Relaxed structures: NiIn2

In NiIn2, every Ni atom was replaced by Cu or Ag. Each began in the structure of NiIn2, and the atoms and the lattice relaxed within its symmetry.

CuIn2 (I4/mcm), relaxed in PBE (VASP):
{"group": "I4/mcm", "cell": {"a": 6.69, "c": 5.484}, "sites": [["Cu", "4a", 0, 0, 0.25], ["In", "8h", 0.1632, 0.3368, 0]]}

AgIn2 (I4/mcm), relaxed in PBE (VASP):
{"group": "I4/mcm", "cell": {"a": 6.994, "c": 5.731}, "sites": [["Ag", "4a", 0, 0, 0.25], ["In", "8h", 0.1547, 0.3453, 0]]}

AgIn2 (I4/mcm), held on the lattice of NiIn2, relaxed in PBE (VASP):
{"group": "I4/mcm", "cell": {"a": 6.458, "c": 5.508}, "sites": [["Ag", "4a", 0, 0, 0.25], ["In", "8h", 0.1549, 0.3451, 0]]}
